Magnetic moments of Sb2V4O11 (C2/m)

The starting structure is that of Bi2Ti4O11 (C2/m), with Ti replaced by V, and Bi replaced by Sb.

Method
VASP relaxed the atoms and the lattice in PBE+U, with PBE PAW potentials (O, V_pv, Sb), a 520 eV cutoff, Gaussian smearing of 0.05 eV, U = 3.25 eV on V d and 6×6×6 k-points along the computed cell's own vectors. r2SCAN was run once at that geometry, with no U, from the same starting spins. The spins are collinear and spin–orbit coupling is left out, so no moment has an orbital part. An atom's moment is the part within a sphere round it, so the atoms' moments needn't add up to the cell's. In a test, such moments on V to Ni lay typically 0.2 to 0.4 μB from measured ordered moments. In a test, a search of spin orders like the one below ended with antiparallel spins for three in four known antiferromagnets, and with parallel ones for seven in eight ferromagnets.

Computing times, on virtual CPUs of a shared Intel Xeon server
Method | k-points | Work | Runs | Total CPU time
PBE+U (VASP) | 6×6×6 | 1 cell of 17 atoms, relaxed | 8 | 11 h
r2SCAN (VASP) | 6×6×6 | 1 cell of 17 atoms, fixed geometry | 1 | 80 min
A total includes any relaxation, mostly from another method's geometry, and further runs for band edges, spin states, other properties or references, whose cells and meshes can differ.

A machine-learned potential finds that the relaxed structure, once disturbed, distorts and gains about 18 meV per atom or more. In a metal, r2SCAN tends to overstate moments. The PBE+U formation energy is against the pure elements, each relaxed by the same method but with no U on V. It includes the fitted corrections of Wang et al. (2021) that the Materials Project uses: −0.687 eV for each O and −1.700 eV for each V. In a test on known compounds, such values lay typically 0.05 eV per atom from measured enthalpies, and over 0.18 in one case of ten. It doesn't show whether the crystal is stable against other compounds.

Structure
The crystal is monoclinic, C2/m (No. 12), with a = 14.663 Å, b = 3.789 Å, c = 10.126 Å, β = 132.7°. These and the sites are of the conventional cell, and the computed one has 17 atoms.

Element | Site | Position | Spin moment in PBE+U (μB) | Spin moment in r2SCAN (μB)
O | 4i | 0.7070, 0, 0.0473 | −0.01 | 0.00
O | 4i | 0.3654, 0, 0.6328 | −0.12 | −0.14
O | 4i | 0.4307, 0, 0.3257 | −0.02 | −0.02
O | 4i | 0.1948, 0, 0.2395 | −0.11 | −0.08
O | 4i | 0.1481, 0, 0.5880 | −0.02 | −0.02
O | 2b | 0, 1/2, 0 | −0.19 | −0.19
V | 4i | 0.3764, 0, 0.4730 | 1.14 | 1.08
V | 4i | 0.6638, 0, 0.2052 | 1.15 | 1.16
Sb | 4i | 0.1136, 0, 0.8319 | 0.01 | 0.01

Results
Net spin moment of the 17-atom cell: PBE+U gives 4.00 μB, r2SCAN gives 3.99 μB
Formation energy: PBE+U gives −2.203 eV/atom
Volume: PBE+U gives 12.17 Å³ per atom

In PBE+U the state given has parallel spins, and no gap or one of under 0.1 eV. Its spins started with sizes of 3 μB on V. The crystal was first relaxed from a start with parallel spins, and two other patterns of signs were then tried at that geometry. The first state is the one given. The nearest other had antiparallel spins that cancel, and lay 112 meV per atom of V above it. An order that wasn't tried may lie lower. The relaxation kept the symmetry of the atoms and their starting spins. Any distortions of under 0.02 Å were then averaged out.